Relaxed structures from a DFT study of Cr on Si's site in SiO2 (P3221)

They can include metastable forms and reference structures, such as a clean host or a free molecule. Learned potentials proposed many of the starting structures, and made any amorphous part.

A periodic cell (CrO48Si23, net moment 2 μB), relaxed in DD-RSH-CAM:
72
Lattice="-4.9196 -8.521 0 -9.8392 0 0 0 0 -10.8317" pbc="T T T"
Si -6.103 -2.02 -10.82
O -12.044 -6.004 -10.171
O -9.605 -1.841 -10.174
O -7.114 -6.012 -10.127
O -4.699 -1.761 -10.122
O -9.571 -6.71 -9.744
O -4.659 -6.721 -9.702
O -7.149 -2.488 -9.71
O -2.239 -2.494 -9.747
Si -10.993 -6.489 -9.078
Si -6.069 -6.463 -9.009
Si -8.587 -2.32 -9.05
Si -3.631 -2.216 -9.033
O -11.472 -7.886 -8.473
O -9.064 -3.692 -8.399
O -6.548 -7.809 -8.311
O -4.112 -3.548 -8.312
O -10.903 -5.417 -7.9
O -5.943 -5.321 -7.903
O -8.549 -1.233 -7.881
O -3.473 -1.07 -7.941
Cr -12.469 -8.52 -7.222
Si -7.466 -8.52 -7.222
Si -9.965 -4.312 -7.239
Si -5.046 -4.207 -7.204
O -13.467 -7.284 -6.565
O -8.392 -7.447 -6.504
O -10.861 -3.195 -6.543
O -5.984 -3.1 -6.545
O -9.036 -4.972 -6.127
O -1.632 -0.711 -6.131
O -4.15 -4.828 -6.04
O -6.558 -0.634 -5.967
Si -8.552 -6.305 -5.409
Si -3.669 -6.2 -5.393
Si -10.99 -2.056 -5.434
Si -6.076 -2.03 -5.364
O -12.071 -6.034 -4.731
O -7.16 -6.028 -4.694
O -9.58 -1.8 -4.74
O -4.654 -1.811 -4.697
O -9.62 -6.763 -4.322
O -4.687 -6.684 -4.271
O -7.127 -2.519 -4.273
O -2.196 -2.509 -4.317
Si -11.023 -6.502 -3.623
Si -6.102 -6.463 -3.587
Si -8.547 -2.242 -3.61
Si -3.592 -2.249 -3.6
O -11.514 -7.836 -2.911
O -6.552 -7.822 -2.9
O -9.043 -3.582 -2.917
O -4.092 -3.577 -2.884
O -10.88 -5.364 -2.519
O -5.982 -5.321 -2.485
O -8.431 -1.091 -2.514
O -3.461 -1.091 -2.514
Si -9.96 -4.276 -1.819
Si -5.039 -4.245 -1.792
Si -7.514 0 -1.806
Si -2.55 0 -1.805
O -13.349 -7.43 -1.097
O -8.381 -7.429 -1.097
O -10.903 -3.2 -1.127
O -5.96 -3.156 -1.093
O -9.015 -4.945 -0.726
O -4.125 -4.94 -0.692
O -6.598 -0.687 -0.698
O -1.635 -0.7 -0.708
Si -8.511 -6.272 -0.011
Si -3.626 -6.279 -0.001
Si -11.022 -2.06 -0.024

A periodic cell (CrO48Si23, charge -1, net moment 3 μB), relaxed in DD-RSH-CAM:
72
Lattice="-4.9196 -8.521 0 -9.8392 0 0 0 0 -10.8317" pbc="T T T"
Si -8.504 -6.286 -10.794
Si -6.127 -2.025 -10.82
O -12.006 -5.988 -10.214
O -9.591 -1.961 -10.205
O -7.116 -6.001 -10.061
O -4.734 -1.731 -10.109
O -7.16 -2.629 -9.777
O -2.272 -2.502 -9.797
O -9.584 -6.76 -9.737
O -4.64 -6.632 -9.678
Si -11.041 -6.613 -9.081
Si -8.588 -2.488 -9.064
Si -6.033 -6.385 -8.951
Si -3.639 -2.182 -9.048
O -11.586 -7.993 -8.6
O -9.11 -3.913 -8.535
O -6.472 -7.741 -8.251
O -4.1 -3.487 -8.274
O -3.412 -1.008 -8.007
O -10.94 -5.558 -7.87
O -5.917 -5.239 -7.847
O -8.559 -1.529 -7.844
Si -9.978 -4.432 -7.297
Si -7.397 -8.52 -7.222
Cr -7.748 0 -7.221
Si -5.058 -4.088 -7.146
O -13.48 -6.992 -6.601
O -10.835 -3.279 -6.597
O -6.019 -2.962 -6.573
O -8.33 -7.51 -6.438
O -9.024 -5.033 -6.165
O -1.556 -0.779 -6.191
O -4.193 -4.609 -5.907
O -6.668 -0.527 -5.841
Si -10.953 -2.135 -5.492
Si -8.559 -6.339 -5.394
Si -3.669 -6.035 -5.38
Si -6.121 -1.907 -5.361
O -9.56 -1.889 -4.764
O -12.081 -5.896 -4.667
O -4.665 -1.761 -4.704
O -7.193 -6.019 -4.645
O -2.197 -2.521 -4.383
O -9.653 -6.791 -4.333
O -4.672 -6.562 -4.239
O -7.087 -2.534 -4.229
Si -11.047 -6.497 -3.623
Si -6.095 -6.42 -3.567
Si -8.524 -2.265 -3.611
Si -3.584 -2.236 -3.648
O -11.568 -7.818 -2.905
O -6.502 -7.802 -2.89
O -9.015 -3.59 -2.882
O -4.069 -3.571 -2.925
O -10.816 -5.417 -2.478
O -6.012 -5.284 -2.453
O -8.475 -1.081 -2.538
O -3.397 -1.091 -2.541
Si -9.933 -4.299 -1.794
Si -5.012 -4.221 -1.817
Si -7.562 0 -1.805
Si -2.501 0 -1.805
O -10.933 -3.235 -1.16
O -13.393 -7.438 -1.075
O -8.318 -7.429 -1.07
O -5.894 -3.101 -1.136
O -8.993 -4.951 -0.686
O -4.097 -4.93 -0.728
O -6.653 -0.704 -0.703
O -1.584 -0.719 -0.72
Si -13.443 -6.255 0
Si -11.014 -2.101 -0.043

A periodic cell (CrO48Si23, charge -2, net moment 4 μB), relaxed in DD-RSH-CAM:
72
Lattice="-4.9196 -8.521 0 -9.8392 0 0 0 0 -10.8317" pbc="T T T"
Si -13.416 -6.278 -10.801
Si -6.146 -1.968 -10.721
O -9.567 -2.171 -10.435
O -11.969 -6.018 -10.213
O -7.051 -5.961 -10.156
O -4.712 -1.689 -10.085
O -2.272 -2.531 -9.837
O -9.488 -6.657 -9.735
O -4.608 -6.635 -9.642
O -7.182 -2.463 -9.631
Si -10.962 -6.652 -9.098
Si -8.701 -2.342 -9.085
Si -6.032 -6.378 -8.982
Si -3.617 -2.183 -9.047
O -11.381 -8.072 -8.687
O -9.091 -3.776 -8.441
O -6.523 -7.723 -8.306
O -4.101 -3.492 -8.291
O -9.004 -1.19 -8.121
O -3.354 -1.038 -7.992
O -10.904 -5.555 -7.9
O -5.96 -5.208 -7.902
Si -9.978 -4.419 -7.287
Si -5.057 -4.111 -7.163
Cr -7.713 -0.007 -7.216
Si -2.436 -0.003 -7.219
O -10.875 -3.319 -6.546
O -5.979 -2.976 -6.54
O -8.266 -7.489 -6.439
O -13.925 -7.353 -6.304
O -9.017 -5.034 -6.162
O -1.598 -0.805 -6.138
O -4.164 -4.76 -6.018
O -6.448 -0.456 -5.755
Si -10.942 -2.15 -5.464
Si -8.53 -6.335 -5.394
Si -3.778 -6.187 -5.358
Si -6.032 -1.876 -5.344
O -12.096 -6.066 -4.817
O -9.516 -1.897 -4.807
O -4.557 -1.877 -4.71
O -7.185 -5.98 -4.607
O -9.623 -6.821 -4.351
O -2.118 -2.565 -4.287
O -7.039 -2.507 -4.226
O -4.643 -6.336 -4.005
Si -11.06 -6.545 -3.72
Si -3.533 -2.283 -3.594
Si -8.487 -2.24 -3.642
Si -6.122 -6.336 -3.476
O -11.541 -7.806 -2.881
O -6.493 -7.763 -2.868
O -9.009 -3.554 -2.909
O -4.1 -3.55 -2.811
O -10.849 -5.377 -2.651
O -8.466 -1.052 -2.57
O -3.382 -1.08 -2.545
O -6.13 -5.224 -2.33
Si -9.978 -4.299 -1.894
Si -12.471 -8.516 -1.807
Si -7.409 -8.516 -1.807
Si -5.055 -4.211 -1.715
O -11.051 -3.282 -1.283
O -13.391 -7.455 -1.055
O -8.313 -7.436 -1.074
O -5.923 -3.122 -0.97
O -9.037 -4.971 -0.793
O -4.1 -4.957 -0.687
O -6.637 -0.705 -0.72
O -1.577 -0.745 -0.74
Si -11.045 -2.173 -0.133
Si -8.466 -6.241 -0.018
